Relaxed structures: GaAlAsSb

In GaAlAsSb, every Ga atom was replaced by B or In. Each began in the structure of GaAlAsSb, and the atoms and the lattice relaxed within its symmetry.

BAlAsSb (P3m1), relaxed in PBE (GPAW):
{"group": "P3m1", "cell": {"a": 3.859, "c": 6.527}, "sites": [["Al", "1a", 0, 0, 0.9879], ["As", "1b", "1/3", "2/3", 0.8426], ["B", "1b", "1/3", "2/3", 0.5176], ["Sb", "1a", 0, 0, 0.4018]]}

InAlAsSb (P3m1), held on the lattice of GaAlAsSb, relaxed in PBE (GPAW):
{"group": "P3m1", "cell": {"a": 4.211, "c": 6.951}, "sites": [["Al", "1a", 0, 0, 0.9811], ["As", "1b", "1/3", "2/3", 0.893], ["In", "1b", "1/3", "2/3", 0.5212], ["Sb", "1a", 0, 0, 0.3545]]}
